Relaxed structures: Ti4Ge2SnPb

In Ti4Ge2SnPb, a fraction x of the Sn atoms was replaced by Al. Every composition used one cell of 16 atoms with 2 of these sites, and the atoms and the lattice relaxed.

Ti4Ge2SnPb (P2/m), relaxed in HSE06 (our DFT code):
{"group": "P2/m", "cell": {"a": 6.303, "b": 3.671, "c": 7.033, "beta": 107.62}, "sites": [["Ge", "1f", 0, 0.5, 0.5], ["Ge", "1g", 0.5, 0, 0.5], ["Pb", "1a", 0, 0, 0], ["Sn", "1e", 0.5, 0.5, 0], ["Ti", "2m", 0.2418, 0, 0.7184], ["Ti", "2n", 0.2634, 0.5, 0.2846]]}

Ti4Ge2SnPb (P2/m), relaxed in HSE12 (our DFT code):
{"group": "P2/m", "cell": {"a": 6.349, "b": 3.687, "c": 6.946, "beta": 107.95}, "sites": [["Ge", "1f", 0, 0.5, 0.5], ["Ge", "1g", 0.5, 0, 0.5], ["Pb", "1a", 0, 0, 0], ["Sn", "1e", 0.5, 0.5, 0], ["Ti", "2m", 0.2423, 0, 0.7202], ["Ti", "2n", 0.2624, 0.5, 0.2824]]}

Ti8Ge4AlSnPb2 (C2/m), unstable to distortion according to a learned potential, relaxed in PBEsol (VASP):
{"group": "C2/m", "cell": {"a": 12.042, "b": 6.961, "c": 8.199, "beta": 119.26}, "sites": [["Al", "2a", 0, 0, 0], ["Ge", "2c", 0, 0, 0.5], ["Ge", "2d", 0, 0.5, 0.5], ["Ge", "4f", 0.25, 0.25, 0.5], ["Pb", "4e", 0.25, 0.25, 0], ["Sn", "2b", 0, 0.5, 0], ["Ti", "4i", 0.2363, 0, 0.7061], ["Ti", "4i", 0.2384, 0.5, 0.708], ["Ti", "8j", 0.015, 0.2479, 0.2894]]}

Ti8Ge4AlSnPb2 (C2/m), unstable to distortion according to a learned potential, relaxed in HSE06 (our DFT code):
{"group": "C2/m", "cell": {"a": 12.211, "b": 7.063, "c": 8.122, "beta": 119.94}, "sites": [["Al", "2a", 0, 0, 0], ["Ge", "2c", 0, 0, 0.5], ["Ge", "2d", 0, 0.5, 0.5], ["Ge", "4f", 0.25, 0.25, 0.5], ["Pb", "4e", 0.25, 0.25, 0], ["Sn", "2b", 0, 0.5, 0], ["Ti", "4i", 0.2368, 0, 0.7077], ["Ti", "4i", 0.2397, 0.5, 0.7106], ["Ti", "8j", 0.0143, 0.2473, 0.2864]]}

Ti8Ge4AlSnPb2 (C2/m), unstable to distortion according to a learned potential, relaxed in HSE12 (our DFT code) (doubtful: it relaxed to a cell whose proportions differ from the given one's by over 8%):
{"group": "C2/m", "cell": {"a": 12.605, "b": 7.265, "c": 7.863, "beta": 122.35}, "sites": [["Al", "2b", 0, 0.5, 0], ["Ge", "2c", 0, 0, 0.5], ["Ge", "2d", 0, 0.5, 0.5], ["Ge", "4f", 0.25, 0.25, 0.5], ["Pb", "4e", 0.25, 0.25, 0], ["Sn", "2a", 0, 0, 0], ["Ti", "4i", 0.2401, 0.5, 0.7171], ["Ti", "4i", 0.2432, 0, 0.7209], ["Ti", "8j", 0.0108, 0.2527, 0.277]]}

Ti4Ge2AlPb (P2/m), relaxed in r2SCAN (our DFT code) (doubtful):
{"group": "P2/m", "cell": {"a": 6.045, "b": 3.519, "c": 7.404, "beta": 106.17}, "sites": [["Al", "1e", 0.5, 0.5, 0], ["Ge", "1f", 0, 0.5, 0.5], ["Ge", "1g", 0.5, 0, 0.5], ["Pb", "1a", 0, 0, 0], ["Ti", "2m", 0.2444, 0, 0.7147], ["Ti", "2n", 0.2691, 0.5, 0.2908]]}

Ti4Ge2AlPb (P2/m), relaxed in PBEsol (VASP):
{"group": "P2/m", "cell": {"a": 5.935, "b": 3.461, "c": 7.464, "beta": 105.83}, "sites": [["Al", "1e", 0.5, 0.5, 0], ["Ge", "1f", 0, 0.5, 0.5], ["Ge", "1g", 0.5, 0, 0.5], ["Pb", "1a", 0, 0, 0], ["Ti", "2m", 0.2438, 0, 0.7136], ["Ti", "2n", 0.2686, 0.5, 0.2914]]}

Ti4Ge2AlPb (P2/m), relaxed in HSE06 (our DFT code):
{"group": "P2/m", "cell": {"a": 6.022, "b": 3.508, "c": 7.356, "beta": 106.29}, "sites": [["Al", "1e", 0.5, 0.5, 0], ["Ge", "1f", 0, 0.5, 0.5], ["Ge", "1g", 0.5, 0, 0.5], ["Pb", "1a", 0, 0, 0], ["Ti", "2m", 0.2451, 0, 0.7168], ["Ti", "2n", 0.2685, 0.5, 0.2888]]}

Ti4Ge2AlPb (P2/m), relaxed in HSE12 (our DFT code):
{"group": "P2/m", "cell": {"a": 6.03, "b": 3.511, "c": 7.297, "beta": 106.45}, "sites": [["Al", "1e", 0.5, 0.5, 0], ["Ge", "1f", 0, 0.5, 0.5], ["Ge", "1g", 0.5, 0, 0.5], ["Pb", "1a", 0, 0, 0], ["Ti", "2m", 0.2458, 0, 0.7185], ["Ti", "2n", 0.2678, 0.5, 0.2871]]}
